Relaxed structures: Ag2CO3

Hydrostatic pressure was applied to Ag2CO3. The atoms and the lattice relaxed at each pressure.

Ag2CO3 (C2/m), unstable to distortion according to a learned potential, relaxed in r2SCAN (VASP):
{"group": "C2/m", "cell": {"a": 9.177, "b": 5.174, "c": 6.85, "beta": 109.62}, "sites": [["Ag", "2a", 0, 0, 0], ["Ag", "2c", 0, 0, 0.5], ["Ag", "4i", 0.1712, 0.5, 0.7613], ["C", "4i", 0.1553, 0.5, 0.2507], ["O", "4i", 0.227, 0, 0.8136], ["O", "8j", 0.0958, 0.2839, 0.282]]}

Ag2CO3 (C2/m), at 2.5 GPa, relaxed in r2SCAN (VASP):
{"group": "C2/m", "cell": {"a": 9.16, "b": 5.197, "c": 6.6, "beta": 111.8}, "sites": [["Ag", "2a", 0, 0, 0], ["Ag", "2c", 0, 0, 0.5], ["Ag", "4i", 0.1658, 0.5, 0.7476], ["C", "4i", 0.1571, 0.5, 0.251], ["O", "4i", 0.2335, 0, 0.8289], ["O", "8j", 0.1021, 0.2853, 0.2911]]}

Ag2CO3 (C2/m), at 2.5 GPa, relaxed in PBE (VASP):
{"group": "C2/m", "cell": {"a": 9.289, "b": 5.171, "c": 6.965, "beta": 111.35}, "sites": [["Ag", "2a", 0, 0, 0], ["Ag", "2c", 0, 0, 0.5], ["Ag", "4i", 0.17, 0.5, 0.7604], ["C", "4i", 0.1532, 0.5, 0.2518], ["O", "4i", 0.2287, 0, 0.8074], ["O", "8j", 0.0937, 0.2829, 0.2804]]}

Ag2CO3 (C2/m), at 5 GPa, relaxed in r2SCAN (VASP):
{"group": "C2/m", "cell": {"a": 9.105, "b": 5.2, "c": 6.462, "beta": 112.81}, "sites": [["Ag", "2a", 0, 0, 0], ["Ag", "2c", 0, 0, 0.5], ["Ag", "4i", 0.1625, 0.5, 0.7385], ["C", "4i", 0.1577, 0.5, 0.2501], ["O", "4i", 0.2371, 0, 0.8384], ["O", "8j", 0.1048, 0.2859, 0.2952]]}

Ag2CO3 (C2/m), at 5 GPa, relaxed in PBE (VASP):
{"group": "C2/m", "cell": {"a": 9.273, "b": 5.186, "c": 6.705, "beta": 113.37}, "sites": [["Ag", "2a", 0, 0, 0], ["Ag", "2c", 0, 0, 0.5], ["Ag", "4i", 0.1637, 0.5, 0.7487], ["C", "4i", 0.1561, 0.5, 0.252], ["O", "4i", 0.2344, 0, 0.8239], ["O", "8j", 0.1012, 0.2839, 0.2896]]}

Ag2CO3 (C2/m), at 7.5 GPa, relaxed in r2SCAN (VASP):
{"group": "C2/m", "cell": {"a": 9.034, "b": 5.195, "c": 6.378, "beta": 113.43}, "sites": [["Ag", "2a", 0, 0, 0], ["Ag", "2c", 0, 0, 0.5], ["Ag", "4i", 0.1602, 0.5, 0.7322], ["C", "4i", 0.158, 0.5, 0.2487], ["O", "4i", 0.2395, 0, 0.8454], ["O", "8j", 0.1064, 0.2861, 0.2973]]}

Ag2CO3 (C2/m), at 7.5 GPa, relaxed in PBE (VASP):
{"group": "C2/m", "cell": {"a": 9.202, "b": 5.2, "c": 6.546, "beta": 114.3}, "sites": [["Ag", "2a", 0, 0, 0], ["Ag", "2c", 0, 0, 0.5], ["Ag", "4i", 0.1594, 0.5, 0.738], ["C", "4i", 0.1574, 0.5, 0.2504], ["O", "4i", 0.2376, 0, 0.835], ["O", "8j", 0.1048, 0.2849, 0.2936]]}
